Relaxed structures: C6H6S6

A uniaxial stress strained C6H6S6 along [010]. Positive strain is tensile. The atoms and the rest of the lattice relaxed, so that the only stress is the imposed one.

C6H6S6 (P21/c), relaxed in r2SCAN+D4 (our DFT code):
{"group": "P2_1/c", "cell": {"a": 8.064, "b": 6.044, "c": 10.202, "beta": 103.73}, "sites": [["C", "4e", 0.0694, 0.0589, 0.4733], ["C", "4e", 0.3914, 0.7243, 0.5678], ["C", "4e", 0.3987, 0.5754, 0.125], ["H", "4e", 0.0201, 0.2165, 0.4272], ["H", "4e", 0.4828, 0.0257, 0.306], ["H", "4e", 0.4976, 0.1173, 0.907], ["S", "4e", 0.1352, 0.5929, 0.8398], ["S", "4e", 0.2205, 0.6222, 0.444], ["S", "4e", 0.2534, 0.1394, 0.6064]]}

C6H6S6 (P21/c), +0.8% uniaxial strain along [010], relaxed in HSE06+D3 (VASP):
{"group": "P2_1/c", "cell": {"a": 8.087, "b": 6.211, "c": 10.304, "beta": 101.57}, "sites": [["C", "4e", 0.0719, 0.055, 0.4743], ["C", "4e", 0.3881, 0.7326, 0.5691], ["C", "4e", 0.3907, 0.5728, 0.1245], ["H", "4e", 0.0264, 0.2077, 0.4268], ["H", "4e", 0.4955, 0.0238, 0.3069], ["H", "4e", 0.4977, 0.629, 0.5949], ["S", "4e", 0.1446, 0.5952, 0.8463], ["S", "4e", 0.2251, 0.6319, 0.4483], ["S", "4e", 0.2461, 0.1342, 0.6047]]}

C6H6S6 (P21/c), +0.8% uniaxial strain along [010], relaxed in rVV10 (our DFT code):
{"group": "P2_1/c", "cell": {"a": 8.079, "b": 6.067, "c": 10.127, "beta": 103.87}, "sites": [["C", "4e", 0.069, 0.059, 0.4724], ["C", "4e", 0.3962, 0.7266, 0.5697], ["C", "4e", 0.4032, 0.5715, 0.1262], ["H", "4e", 0.0191, 0.2165, 0.4249], ["H", "4e", 0.477, 0.0188, 0.3056], ["H", "4e", 0.4912, 0.1213, 0.9056], ["S", "4e", 0.1345, 0.5948, 0.8364], ["S", "4e", 0.2235, 0.619, 0.4457], ["S", "4e", 0.2552, 0.143, 0.6074]]}

C6H6S6 (P21/c), +0.8% uniaxial strain along [010], relaxed in r2SCAN+D3(BJ) (our DFT code):
{"group": "P2_1/c", "cell": {"a": 8.017, "b": 6.072, "c": 10.131, "beta": 103.71}, "sites": [["C", "4e", 0.0693, 0.059, 0.4727], ["C", "4e", 0.3924, 0.7263, 0.5682], ["C", "4e", 0.4, 0.5738, 0.1252], ["H", "4e", 0.0188, 0.2152, 0.4258], ["H", "4e", 0.4807, 0.0244, 0.3056], ["H", "4e", 0.4962, 0.1196, 0.9061], ["S", "4e", 0.1351, 0.5928, 0.8382], ["S", "4e", 0.2208, 0.6241, 0.4435], ["S", "4e", 0.2546, 0.1409, 0.6056]]}

C6H6S6 (P21/c), +0.8% uniaxial strain along [010], relaxed in r2SCAN+D4 (our DFT code):
{"group": "P2_1/c", "cell": {"a": 8.051, "b": 6.096, "c": 10.153, "beta": 103.33}, "sites": [["C", "4e", 0.0698, 0.0579, 0.473], ["C", "4e", 0.3915, 0.726, 0.5683], ["C", "4e", 0.3984, 0.575, 0.1251], ["H", "4e", 0.0211, 0.2139, 0.4262], ["H", "4e", 0.4833, 0.0253, 0.3062], ["H", "4e", 0.4975, 0.12, 0.9066], ["S", "4e", 0.1364, 0.5943, 0.8394], ["S", "4e", 0.2208, 0.624, 0.4448], ["S", "4e", 0.2531, 0.1381, 0.6061]]}

C6H6S6 (P21/c), +1.6% uniaxial strain along [010], relaxed in HSE06+D3 (VASP):
{"group": "P2_1/c", "cell": {"a": 8.082, "b": 6.26, "c": 10.279, "beta": 101.8}, "sites": [["C", "4e", 0.0718, 0.0542, 0.474], ["C", "4e", 0.3891, 0.7347, 0.5695], ["C", "4e", 0.392, 0.5718, 0.1245], ["H", "4e", 0.0261, 0.2054, 0.426], ["H", "4e", 0.4936, 0.0225, 0.3072], ["H", "4e", 0.4992, 0.6323, 0.5951], ["S", "4e", 0.1435, 0.5962, 0.8459], ["S", "4e", 0.2248, 0.6339, 0.4491], ["S", "4e", 0.2471, 0.1335, 0.6044]]}

C6H6S6 (P21/c), +1.6% uniaxial strain along [010], relaxed in rVV10 (our DFT code):
{"group": "P2_1/c", "cell": {"a": 8.076, "b": 6.115, "c": 10.033, "beta": 103.03}, "sites": [["C", "4e", 0.0702, 0.0568, 0.472], ["C", "4e", 0.3951, 0.7249, 0.5702], ["C", "4e", 0.4019, 0.5741, 0.1263], ["H", "4e", 0.0226, 0.2131, 0.4235], ["H", "4e", 0.479, 0.0216, 0.3062], ["H", "4e", 0.4926, 0.1203, 0.9056], ["S", "4e", 0.1369, 0.5991, 0.836], ["S", "4e", 0.2233, 0.6178, 0.4471], ["S", "4e", 0.2545, 0.139, 0.6078]]}

C6H6S6 (P21/c), +1.6% uniaxial strain along [010], relaxed in r2SCAN+D3(BJ) (our DFT code):
{"group": "P2_1/c", "cell": {"a": 8.018, "b": 6.12, "c": 10.052, "beta": 103.28}, "sites": [["C", "4e", 0.0699, 0.0575, 0.4723], ["C", "4e", 0.392, 0.7263, 0.5684], ["C", "4e", 0.3997, 0.5749, 0.1252], ["H", "4e", 0.0206, 0.2125, 0.4248], ["H", "4e", 0.4812, 0.0255, 0.3061], ["H", "4e", 0.4968, 0.1206, 0.9063], ["S", "4e", 0.1359, 0.5952, 0.8374], ["S", "4e", 0.2203, 0.6245, 0.4442], ["S", "4e", 0.2544, 0.1383, 0.6057]]}

C6H6S6 (P21/c), +1.6% uniaxial strain along [010], relaxed in r2SCAN+D4 (our DFT code):
{"group": "P2_1/c", "cell": {"a": 8.045, "b": 6.144, "c": 10.09, "beta": 102.87}, "sites": [["C", "4e", 0.0706, 0.056, 0.4728], ["C", "4e", 0.3917, 0.7261, 0.5691], ["C", "4e", 0.3985, 0.5758, 0.1254], ["H", "4e", 0.0234, 0.2108, 0.4251], ["H", "4e", 0.4833, 0.0256, 0.3067], ["H", "4e", 0.4972, 0.1214, 0.9064], ["S", "4e", 0.1377, 0.5977, 0.8394], ["S", "4e", 0.2208, 0.6241, 0.4468], ["S", "4e", 0.2529, 0.1352, 0.6065]]}

C6H6S6 (P21/c), +2.4% uniaxial strain along [010], relaxed in HSE06+D3 (VASP):
{"group": "P2_1/c", "cell": {"a": 8.081, "b": 6.309, "c": 10.227, "beta": 101.8}, "sites": [["C", "4e", 0.0725, 0.0517, 0.4737], ["C", "4e", 0.3905, 0.7344, 0.5701], ["C", "4e", 0.3941, 0.5725, 0.124], ["H", "4e", 0.0284, 0.2016, 0.4244], ["H", "4e", 0.4901, 0.0212, 0.3098], ["H", "4e", 0.4988, 0.1336, 0.9054], ["S", "4e", 0.1424, 0.6016, 0.846], ["S", "4e", 0.2238, 0.6326, 0.4519], ["S", "4e", 0.2482, 0.1298, 0.6046]]}

C6H6S6 (P21/c), +2.4% uniaxial strain along [010], relaxed in rVV10 (our DFT code):
{"group": "P2_1/c", "cell": {"a": 8.057, "b": 6.163, "c": 9.977, "beta": 102.29}, "sites": [["C", "4e", 0.0704, 0.0567, 0.4716], ["C", "4e", 0.3943, 0.7283, 0.5706], ["C", "4e", 0.4001, 0.572, 0.1265], ["H", "4e", 0.0225, 0.2111, 0.4225], ["H", "4e", 0.4817, 0.0198, 0.3056], ["H", "4e", 0.4934, 0.1248, 0.9049], ["S", "4e", 0.1395, 0.5984, 0.8353], ["S", "4e", 0.2245, 0.6212, 0.4471], ["S", "4e", 0.2529, 0.14, 0.607]]}

C6H6S6 (P21/c), +2.4% uniaxial strain along [010], relaxed in r2SCAN+D3(BJ) (our DFT code):
{"group": "P2_1/c", "cell": {"a": 8.004, "b": 6.168, "c": 10.007, "beta": 102.77}, "sites": [["C", "4e", 0.0707, 0.0559, 0.4721], ["C", "4e", 0.3918, 0.7266, 0.5692], ["C", "4e", 0.3993, 0.5757, 0.1255], ["H", "4e", 0.0227, 0.2097, 0.4238], ["H", "4e", 0.4819, 0.0263, 0.3061], ["H", "4e", 0.4969, 0.1217, 0.9057], ["S", "4e", 0.1375, 0.598, 0.8375], ["S", "4e", 0.2205, 0.6249, 0.4458], ["S", "4e", 0.2542, 0.1358, 0.6058]]}

C6H6S6 (P21/c), +2.4% uniaxial strain along [010], relaxed in r2SCAN+D4 (our DFT code):
{"group": "P2_1/c", "cell": {"a": 8.042, "b": 6.192, "c": 10.059, "beta": 102.95}, "sites": [["C", "4e", 0.0709, 0.0544, 0.4724], ["C", "4e", 0.3922, 0.7262, 0.5696], ["C", "4e", 0.3995, 0.5767, 0.1253], ["H", "4e", 0.0243, 0.2078, 0.4239], ["H", "4e", 0.4818, 0.0262, 0.3072], ["H", "4e", 0.4966, 0.1223, 0.9059], ["S", "4e", 0.1367, 0.6007, 0.8391], ["S", "4e", 0.2201, 0.6243, 0.4481], ["S", "4e", 0.254, 0.133, 0.6062]]}

C6H6S6 (P21/c), +2.4% uniaxial strain along [010], other dimensions held, relaxed in HSE06+D3 (VASP) (doubtful: a control may not isolate what it is meant to, or may not be quite as described):
{"group": "P2_1/c", "cell": {"a": 8.099, "b": 6.309, "c": 10.386, "beta": 102.99}, "sites": [["C", "4e", 0.0718, 0.0536, 0.4751], ["C", "4e", 0.3899, 0.7335, 0.5685], ["C", "4e", 0.3942, 0.5758, 0.1248], ["H", "4e", 0.0262, 0.2048, 0.4284], ["H", "4e", 0.4898, 0.0284, 0.3064], ["H", "4e", 0.4998, 0.1313, 0.9063], ["S", "4e", 0.1402, 0.5936, 0.8471], ["S", "4e", 0.223, 0.6364, 0.4475], ["S", "4e", 0.2495, 0.1284, 0.6063]]}

C6H6S6 (P21/c), +2.4% uniaxial strain along [010], other dimensions held, relaxed in rVV10 (our DFT code):
{"group": "P2_1/c", "cell": {"a": 8.091, "b": 6.163, "c": 10.115, "beta": 103.14}, "sites": [["C", "4e", 0.0705, 0.0553, 0.4723], ["C", "4e", 0.3962, 0.7265, 0.5711], ["C", "4e", 0.4026, 0.5737, 0.1262], ["H", "4e", 0.0238, 0.2102, 0.4234], ["H", "4e", 0.4782, 0.0201, 0.3075], ["H", "4e", 0.4912, 0.1236, 0.9054], ["S", "4e", 0.1367, 0.6016, 0.8383], ["S", "4e", 0.2236, 0.619, 0.4501], ["S", "4e", 0.2545, 0.1368, 0.6076]]}

C6H6S6 (P21/c), +2.4% uniaxial strain along [010], other dimensions held, relaxed in r2SCAN+D3(BJ) (our DFT code):
{"group": "P2_1/c", "cell": {"a": 8.032, "b": 6.168, "c": 10.148, "beta": 103.56}, "sites": [["C", "4e", 0.0702, 0.0562, 0.4729], ["C", "4e", 0.3925, 0.7268, 0.569], ["C", "4e", 0.4002, 0.5761, 0.1254], ["H", "4e", 0.0218, 0.2103, 0.4254], ["H", "4e", 0.4807, 0.027, 0.306], ["H", "4e", 0.4962, 0.1218, 0.9059], ["S", "4e", 0.1355, 0.5963, 0.8395], ["S", "4e", 0.2203, 0.6258, 0.4457], ["S", "4e", 0.2548, 0.1352, 0.6061]]}

C6H6S6 (P21/c), +2.4% uniaxial strain along [010], other dimensions held, relaxed in r2SCAN+D4 (our DFT code):
{"group": "P2_1/c", "cell": {"a": 8.066, "b": 6.192, "c": 10.18, "beta": 103.36}, "sites": [["C", "4e", 0.0705, 0.055, 0.473], ["C", "4e", 0.3924, 0.7276, 0.5693], ["C", "4e", 0.3995, 0.5757, 0.1249], ["H", "4e", 0.0234, 0.2086, 0.4253], ["H", "4e", 0.4819, 0.0252, 0.3077], ["H", "4e", 0.4963, 0.1239, 0.9064], ["S", "4e", 0.1359, 0.5987, 0.8409], ["S", "4e", 0.2205, 0.6258, 0.4481], ["S", "4e", 0.2538, 0.1335, 0.6061]]}
